PdCu4Ni2 (P-1)

This crystal was modelled from PtNi6 (R-3; itself made from Ni by substitution) by replacing 66.7% of the Ni by Cu in an ordered pattern, then replacing Pt by Pd.

We optimised the atoms and lattice with plane-wave r2SCAN in our DFT code, keeping the symmetry. For comparison we relaxed it with the hybrid HSE06 (our DFT code), PBEsol (our DFT code) and the machine-learned potential PET-OMat-S.

Computing times, on virtual CPUs of a shared AMD EPYC server
Method | k-points | One run
r2SCAN (our DFT code) | 9×9×9 | 1.9 min on 2 CPUs
r2SCAN (GPAW) | 9×9×9 | not given
PBEsol (our DFT code) | 9×9×9 | 2.1 min on 1 CPU
SCAN+rVV10 (VASP) | 9×9×9 | not given
r2SCAN (our DFT code, second run) | 9×9×9 | 64 s on 2 CPUs
HSE06 (our DFT code) | 7×7×7 | 77 s on 6 CPUs
PET-OMat-S | n/a | under 1 s on 1 CPU
PBEsol+DMFT (w2dynamics) | 8×8×8 | not given
One run is the wall time to compute the 7-atom cell from scratch, at fixed geometry with those k-points, plus any analysis of its bands, orbitals and charges, which differs between methods. DMFT's k-points and times are for primitive cells, which can have fewer atoms, and one run covers its bands and all the iterations of its loop.

The properties listed below are for a state with no moment on Ni. HSE06 tends to make a metal's bands too wide and its moments too large, so a GGA is often nearer to measurement. The density of states is a broadened average over interpolated bands, and can be 20% or more from the value at the Fermi level itself.

data_PdCu4Ni2
_symmetry_space_group_name_H-M 'P-1'
_symmetry_Int_Tables_number 2
_cell_length_a 4.4
_cell_length_b 4.404
_cell_length_c 4.417
_cell_angle_alpha 99.25
_cell_angle_beta 99.66
_cell_angle_gamma 99.6
loop_
_atom_site_label
_atom_site_fract_x
_atom_site_fract_y
_atom_site_fract_z
Cu1 0.9231 0.3514 0.2017
Cu2 0.2043 0.9272 0.353
Ni1 0.3602 0.2086 0.9282
Pd1 0.5 0.5 0.5

Formation energy (eV/atom): r2SCAN gives 0.015, HSE06 gives 0.036, PBEsol gives −0.005, PET-OMat-S gives −0.013
Volume per atom (Å³): r2SCAN gives 11.66, HSE06 gives 11.95, PBEsol gives 11.52, PET-OMat-S gives 12.01
Bulk modulus (GPa): PBEsol gives 191, PET-OMat-S gives 165
Density of states at E_F (states/eV per atom): r2SCAN gives 0.71, HSE06 gives 0.37, PBEsol gives 0.76
Shear modulus (GPa): PBEsol gives 67, PET-OMat-S gives 60
Debye temperature from elasticity (K): PBEsol gives 388, PET-OMat-S gives 367

It has no band gap in r2SCAN, and the states at the Fermi level are mainly Ni d. It has none in HSE06 either. Dynamical mean-field theory (PBEsol+DMFT in w2dynamics; U = 8.5 eV and J = 0.93 eV on Ni d; U = 5.1 eV and J = 0.7 eV on Pd d) describes the paramagnet at 600 K. Such results depend on U and J. The paramagnet is a Fermi liquid. It has a mass enhancement of 1.9 and no large unscreened d moment.

At 0 K, PBEsol finds no imaginary vibration at the zone centre.